Computed properties of BaCaCu2Ga2 (P-3m1)

This crystal was built from SrCaCu2Ga2 (P-3m1) by replacing Sr by Ba.

How was it computed?
The DFT code relaxed the cell in r2SCAN, with the DFT code's soft PAW datasets, plane waves to 500 eV, Gaussian smearing of 0.1 eV. A copy was also relaxed with PBEsol.

Computing times, on virtual CPUs of a shared AMD EPYC server
Method | k-points | One run
r2SCAN | 9×9×5 | 46 s on 1 CPU
PBEsol | 9×9×5 | 30 s on 1 CPU
r2SCAN+D3(BJ)+SOC | 9×9×5 | 80 s on 1 CPU
HSE06 | 7×7×4 | 43 s on 4 CPUs
One run is the wall time to compute the 6-atom cell from scratch, at fixed geometry with those k-points, plus any analysis of its bands, orbitals and charges, which differs between methods.

The plasma energy is the unscreened one, from the bands' slopes on the Fermi surface, which was sampled on a fine grid of its own, and not on the k-mesh. It is not the plasmon's energy, which is shifted by transitions between bands. Among metals that have been measured, Drude fits to optical data mostly come within 10% of such values for simple and noble metals. They are up to about 40% lower for transition metals and their compounds, and lower still for strongly correlated ones. The mean over directions is a root mean square, and can be far from the value in any one direction: here the values in the basal plane and along c differ by a factor of up to 3.2. The product ρλ of resistivity and mean free path follows from the Fermi surface alone, which was sampled on a fine grid of its own, and not on the k-mesh. It assumes one mean free path λ for all electrons, and gives neither ρ nor λ by itself. The smaller it is, the less resistivity a thin film's or wire's surfaces add. As a guide to real films it is rough: among metals that have been measured, fits to resistivity against thickness match it for some, and are larger for most, at times tenfold. The mean over directions is a harmonic one, and can be far from the value in any one direction: here the values in the basal plane and along c differ by a factor of up to 8.4.

Where are the atoms?
{"space_group": "P-3m1 (No. 164)", "abc_angstrom": [4.463, 4.463, 8.038], "angles": [90, 90, 120], "sites": [["Ca", "1b", 0, 0, 0.5], ["Cu", "2d", 0.3333, 0.6667, 0.31], ["Ga", "2d", 0.6667, 0.3333, 0.3038], ["Ba", "1a", 0, 0, 0]]}

What does the calculation predict?
Formation energy (eV/atom): r2SCAN gives −0.292, PBEsol gives −0.262
Volume per atom (Å³): r2SCAN gives 23.11, PBEsol gives 22.27
Drude plasma energy (mean over directions), in eV: r2SCAN gives 4.22, PBEsol gives 4.12
Resistivity times mean free path, ρλ (mean over directions), in 10⁻¹⁶ Ω m²: r2SCAN gives 14.1, PBEsol gives 13.6

It has no band gap in r2SCAN, and the states at the Fermi level are mainly Ga p. It has none in HSE06 either.

What is known of its stability?
At 0 K, PBEsol finds an imaginary vibration in a supercell of 192 atoms, which may only come from too few k-points.